Relaxed structures: NiMn

In NiMn, one Mn atom in 16 was replaced by In or Sn. All runs used one cell of 32 atoms, in which the atoms and the lattice relaxed.

In substituting for Mn in NiMn (Pm-3m), 1 in 16, spin-polarized, relaxed in r2SCAN:
{"group": "Fm-3m", "cell": {"a": 11.734}, "sites": [["In", "4a", 0, 0, 0], ["Mn", "4b", 0, 0, 0.5], ["Mn", "8c", 0.25, 0.25, 0.25], ["Mn", "24d", 0, 0.25, 0.25], ["Mn", "24e", 0, 0, 0.2508], ["Ni", "32f", 0.1249, 0.1249, 0.3751], ["Ni", "32f", 0.1283, 0.1283, 0.1283]]}

In substituting for Mn in NiMn (Pm-3m), 1 in 16, spin-polarized, relaxed in PBEsol:
{"group": "Fm-3m", "cell": {"a": 11.529}, "sites": [["In", "4a", 0, 0, 0], ["Mn", "4b", 0, 0, 0.5], ["Mn", "8c", 0.25, 0.25, 0.25], ["Mn", "24d", 0, 0.25, 0.25], ["Mn", "24e", 0, 0, 0.2502], ["Ni", "32f", 0.1246, 0.1246, 0.3754], ["Ni", "32f", 0.1297, 0.1297, 0.1297]]}

Sn substituting for Mn in NiMn (Pm-3m), 1 in 16, spin-polarized, relaxed in r2SCAN:
{"group": "Fm-3m", "cell": {"a": 11.738}, "sites": [["Mn", "4b", 0, 0, 0.5], ["Mn", "8c", 0.25, 0.25, 0.25], ["Mn", "24d", 0, 0.25, 0.25], ["Mn", "24e", 0, 0, 0.2517], ["Ni", "32f", 0.1251, 0.1251, 0.3749], ["Ni", "32f", 0.1278, 0.1278, 0.1278], ["Sn", "4a", 0, 0, 0]]}

Sn substituting for Mn in NiMn (Pm-3m), 1 in 16, spin-polarized, relaxed in PBEsol:
{"group": "Fm-3m", "cell": {"a": 11.534}, "sites": [["Mn", "4b", 0, 0, 0.5], ["Mn", "8c", 0.25, 0.25, 0.25], ["Mn", "24d", 0, 0.25, 0.25], ["Mn", "24e", 0, 0, 0.2511], ["Ni", "32f", 0.1247, 0.1247, 0.3753], ["Ni", "32f", 0.1292, 0.1292, 0.1292], ["Sn", "4a", 0, 0, 0]]}
